Na4Br3Cl (Amm2)

Na4Br3Cl was modelled from LiBr (P42/mnm) by replacing Li by Na, then replacing 25% of the Br by Cl in an ordered pattern. Relaxed with PBEsol (VASP) in place of PBEsol (our DFT code), this cell has proportions that differ by 2%, so its geometry is uncertain.

Method
The geometry is from r2SCAN (our DFT code, 500 eV cutoff) under symmetry constraints. Values from the hybrid HSE06 (our DFT code) and PBEsol (our DFT code) follow a separate relaxation.

Computing times, on virtual CPUs of a shared AMD EPYC server
Method | k-points | One run
r2SCAN (our DFT code) | 3×3×5 | 28 s on 1 CPU
PBEsol (our DFT code) | 3×3×5 | 17 s on 1 CPU
HSE06 (our DFT code) | 2×2×4 | 57 s on 1 CPU
One run is the wall time to compute the 8-atom cell from scratch, at fixed geometry with those k-points, plus any analysis of its bands, orbitals and charges, which differs between methods. Semilocal runs correct the energies, forces and stresses of HSE06 (our DFT code) for a coarse k-mesh, and a single run's time leaves them out.

The formation energy's elemental references include the Br2 molecule. The HSE06 k-mesh is coarse, which can put its gap about 0.05 eV off.

Properties
Property | r2SCAN | HSE06 | PBEsol
Band gap (eV) | 4.81 | 5.35 | 4.14
Formation energy (eV/atom) | −1.837 | −1.728 | −1.623
Volume per atom (Å³) | 34.76 | 35.66 | 34.85
Harmonic-mean electron mass (m_e) | 0.443 | 0.444 | 0.434
Harmonic-mean hole mass (m_e) | 2.18 | 2.19 | 2.11
Long-wavelength refractive index | 1.46 | n/a | 1.50

In r2SCAN the gap is direct; the valence edge is mainly Br p. Local-orbital LDA in the program CP2K has no result, as its cell changes shape by over a third as it relaxes. Local-orbital PBEsol in the program SIESTA has no result, as its cell changes shape by over a third as it relaxes.

Stability
At 0 K, r2SCAN finds a vibration that is very soft or unstable.

Structure
The crystal is orthorhombic (Amm2). Its primitive cell in extended XYZ format, in Å:
8
Lattice="7.6613 0.0953 0 0.0953 7.6613 0 0 0 4.7388" pbc="T T T"
Na 1.419 1.258 0
Na 6.498 6.338 0
Na 2.454 5.303 2.369
Na 5.196 2.561 2.369
Cl 1.536 6.221 0
Br 6.243 1.513 0
Br 5.322 5.398 2.369
Br 2.358 2.435 2.369